Relaxed structures: Ru5Pt3

The amount of Au in Ru5Pt3 was varied, by putting it in place of one Pt atom (next to 9 Pt and 3 Ru) in cells of 32 and 16 atoms. In each cell the atoms and the lattice relaxed.

Au substituting for Pt (next to 9 Pt and 3 Ru) in Ru5Pt3 (P-6m2), 8.33% Au, relaxed in r2SCAN (VASP):
{"group": "P3m1", "cell": {"a": 5.458, "c": 17.773}, "sites": [["Au", "1a", 0, 0, 0.3666], ["Pt", "1a", 0, 0, 0.6365], ["Pt", "1b", "1/3", "2/3", 0.4996], ["Pt", "3d", 0.0003, 0.5002, 0.6365], ["Pt", "3d", 0.3352, 0.1676, 0.5015], ["Pt", "3d", 0.5, 0, 0.3638], ["Ru", "1a", 0, 0, 0.1208], ["Ru", "1a", 0, 0, 0.8792], ["Ru", "1b", "1/3", "2/3", 0.237], ["Ru", "1b", "1/3", "2/3", 0.7632], ["Ru", "1b", "1/3", "2/3", 0.9999], ["Ru", "3d", 0.0004, 0.5002, 0.8789], ["Ru", "3d", 0.0013, 0.5006, 0.1202], ["Ru", "3d", 0.3332, 0.1666, 0.9996], ["Ru", "3d", 0.3336, 0.1668, 0.7631], ["Ru", "3d", 0.3356, 0.1678, 0.2355]]}

Au substituting for Pt (next to 9 Pt and 3 Ru) in Ru5Pt3 (P-6m2), 8.33% Au, relaxed in PBEsol (VASP):
{"group": "P3m1", "cell": {"a": 5.426, "c": 17.634}, "sites": [["Au", "1a", 0, 0, 0.3668], ["Pt", "1a", 0, 0, 0.6358], ["Pt", "1b", "1/3", "2/3", 0.4997], ["Pt", "3d", 0.0003, 0.5002, 0.6359], ["Pt", "3d", 0.335, 0.1675, 0.5013], ["Pt", "3d", 0.5, 0.0001, 0.3645], ["Ru", "1a", 0, 0, 0.121], ["Ru", "1a", 0, 0, 0.879], ["Ru", "1b", "1/3", "2/3", 0.2378], ["Ru", "1b", "1/3", "2/3", 0.7624], ["Ru", "1b", "1/3", "2/3", 0.9999], ["Ru", "3d", 0.0003, 0.5002, 0.8787], ["Ru", "3d", 0.0012, 0.5006, 0.1205], ["Ru", "3d", 0.3332, 0.1666, 0.9996], ["Ru", "3d", 0.3337, 0.1669, 0.7623], ["Ru", "3d", 0.3355, 0.1678, 0.2364]]}

Au substituting for Pt (next to 9 Pt and 3 Ru) in Ru5Pt3 (P-6m2), 16.7% Au, relaxed in r2SCAN (VASP):
16
Lattice="1.3664 -2.3668 0 1.3664 2.3668 0 0 0 35.6119" pbc="T T T"
Ru 1.366 -0.789 2.064
Ru 1.366 0.789 4.102
Au 1.366 -0.789 6.518
Pt 1.366 0.789 9.011
Pt 1.366 -0.789 11.417
Ru 1.366 0.789 13.654
Ru 1.366 -0.789 15.713
Ru 1.366 0.789 17.849
Ru 1.366 -0.789 19.989
Ru 1.366 0.789 22.048
Pt 1.366 -0.789 24.291
Pt 1.366 0.789 26.69
Pt 1.366 -0.789 29.09
Ru 1.366 0.789 31.333
Ru 1.366 -0.789 33.397
Ru 1.366 0.789 35.535

Au substituting for Pt (next to 9 Pt and 3 Ru) in Ru5Pt3 (P-6m2), 16.7% Au, relaxed in PBEsol (VASP):
16
Lattice="1.3584 -2.3528 0 1.3584 2.3528 0 0 0 35.3166" pbc="T T T"
Ru 1.358 -0.784 2.061
Ru 1.358 0.784 4.094
Au 1.358 -0.784 6.474
Pt 1.358 0.784 8.926
Pt 1.358 -0.784 11.299
Ru 1.358 0.784 13.518
Ru 1.358 -0.784 15.571
Ru 1.358 0.784 17.695
Ru 1.358 -0.784 19.823
Ru 1.358 0.784 21.876
Pt 1.358 -0.784 24.1
Pt 1.358 0.784 26.471
Pt 1.358 -0.784 28.841
Ru 1.358 0.784 31.066
Ru 1.358 -0.784 33.124
Ru 1.358 0.784 35.25
